Relaxed structures: Ni2Se3S

Biaxial strain was applied to Ni2Se3S in the (010) plane. Positive strain is tensile. Indices refer to the conventional cell of the ordered crystal (C2/m). On the hexagonal axes of the simpler crystal in which S and Se aren't told apart, (010) is of the type {11-20}. The atoms and the rest of the lattice relaxed, so that the only stress is the imposed one.

Ni2Se3S (C2/m), relaxed in r2SCAN+D3(BJ) (VASP):
{"group": "C2/m", "cell": {"a": 11.501, "b": 3.495, "c": 11.433, "beta": 116.3}, "sites": [["Ni", "4i", 0.1229, 0, 0.8716], ["Ni", "4i", 0.132, 0.5, 0.3849], ["S", "4i", 0.1504, 0, 0.5188], ["Se", "4i", 0.1, 0.5, 0.7227], ["Se", "4i", 0.1073, 0, 0.2344], ["Se", "4i", 0.1459, 0.5, 0.0208]]}

Ni2Se3S (C2/m), relaxed in rev-vdW-DF2 (VASP):
{"group": "C2/m", "cell": {"a": 11.387, "b": 3.531, "c": 11.299, "beta": 114.72}, "sites": [["Ni", "4i", 0.123, 0, 0.8713], ["Ni", "4i", 0.132, 0.5, 0.3858], ["S", "4i", 0.1493, 0, 0.5209], ["Se", "4i", 0.1014, 0.5, 0.7204], ["Se", "4i", 0.1083, 0, 0.233], ["Se", "4i", 0.1447, 0.5, 0.0225]]}

Ni2Se3S (C2/m), -0.75% biaxial strain in the (010) plane, relaxed in r2SCAN+D3(BJ) (VASP):
{"group": "C2/m", "cell": {"a": 11.416, "b": 3.508, "c": 11.349, "beta": 116.31}, "sites": [["Ni", "4i", 0.1229, 0, 0.8716], ["Ni", "4i", 0.132, 0.5, 0.3849], ["S", "4i", 0.1493, 0, 0.5187], ["Se", "4i", 0.1008, 0.5, 0.7227], ["Se", "4i", 0.1083, 0, 0.2344], ["Se", "4i", 0.1451, 0.5, 0.0208]]}

Ni2Se3S (C2/m), -0.75% biaxial strain in the (010) plane, relaxed in rev-vdW-DF2 (VASP):
{"group": "C2/m", "cell": {"a": 11.303, "b": 3.547, "c": 11.215, "beta": 114.72}, "sites": [["Ni", "4i", 0.123, 0, 0.8714], ["Ni", "4i", 0.1321, 0.5, 0.3858], ["S", "4i", 0.1481, 0, 0.5208], ["Se", "4i", 0.1023, 0.5, 0.7206], ["Se", "4i", 0.1093, 0, 0.2331], ["Se", "4i", 0.1439, 0.5, 0.0225]]}

Ni2Se3S (C2/m), +0.75% biaxial strain in the (010) plane, relaxed in r2SCAN+D3(BJ) (VASP):
{"group": "C2/m", "cell": {"a": 11.588, "b": 3.481, "c": 11.52, "beta": 116.31}, "sites": [["Ni", "4i", 0.123, 0.5, 0.3716], ["Ni", "4i", 0.132, 0, 0.8849], ["S", "4i", 0.1514, 0.5, 0.0188], ["Se", "4i", 0.0991, 0, 0.2227], ["Se", "4i", 0.1063, 0.5, 0.7344], ["Se", "4i", 0.1468, 0, 0.5207]]}

Ni2Se3S (C2/m), +0.75% biaxial strain in the (010) plane, relaxed in rev-vdW-DF2 (VASP):
{"group": "C2/m", "cell": {"a": 11.473, "b": 3.516, "c": 11.384, "beta": 114.72}, "sites": [["Ni", "4i", 0.1231, 0.5, 0.3713], ["Ni", "4i", 0.1319, 0, 0.8858], ["S", "4i", 0.1505, 0.5, 0.0211], ["Se", "4i", 0.1006, 0, 0.2203], ["Se", "4i", 0.1072, 0.5, 0.7329], ["Se", "4i", 0.1457, 0, 0.5226]]}

Ni2Se3S (C2/m), +1.5% biaxial strain in the (010) plane, relaxed in r2SCAN+D3(BJ) (VASP):
{"group": "C2/m", "cell": {"a": 11.675, "b": 3.469, "c": 11.606, "beta": 116.31}, "sites": [["Ni", "4i", 0.123, 0, 0.8716], ["Ni", "4i", 0.1319, 0.5, 0.3849], ["S", "4i", 0.1525, 0, 0.5189], ["Se", "4i", 0.0983, 0.5, 0.7228], ["Se", "4i", 0.1054, 0, 0.2346], ["Se", "4i", 0.1477, 0.5, 0.0205]]}

Ni2Se3S (C2/m), +1.5% biaxial strain in the (010) plane, relaxed in rev-vdW-DF2 (VASP):
{"group": "C2/m", "cell": {"a": 11.559, "b": 3.501, "c": 11.469, "beta": 114.72}, "sites": [["Ni", "4i", 0.1232, 0.5, 0.3713], ["Ni", "4i", 0.1318, 0, 0.8858], ["S", "4i", 0.1517, 0.5, 0.0213], ["Se", "4i", 0.0997, 0, 0.2201], ["Se", "4i", 0.1061, 0.5, 0.7329], ["Se", "4i", 0.1466, 0, 0.5226]]}

Ni2Se3S (C2/m), +1.5% biaxial strain in the (010) plane, other dimensions held, relaxed in r2SCAN+D3(BJ) (VASP):
{"group": "C2/m", "cell": {"a": 11.675, "b": 3.495, "c": 11.606, "beta": 116.31}, "sites": [["Ni", "4i", 0.1229, 0, 0.8716], ["Ni", "4i", 0.132, 0.5, 0.3849], ["S", "4i", 0.1524, 0, 0.5183], ["Se", "4i", 0.0983, 0.5, 0.7234], ["Se", "4i", 0.1056, 0, 0.2351], ["Se", "4i", 0.1476, 0.5, 0.0201]]}

Ni2Se3S (C2/m), +1.5% biaxial strain in the (010) plane, other dimensions held, relaxed in rev-vdW-DF2 (VASP):
{"group": "C2/m", "cell": {"a": 11.559, "b": 3.531, "c": 11.469, "beta": 114.72}, "sites": [["Ni", "4i", 0.123, 0, 0.8714], ["Ni", "4i", 0.132, 0.5, 0.3857], ["S", "4i", 0.1515, 0, 0.5204], ["Se", "4i", 0.0998, 0.5, 0.7211], ["Se", "4i", 0.1065, 0, 0.2336], ["Se", "4i", 0.1464, 0.5, 0.0219]]}
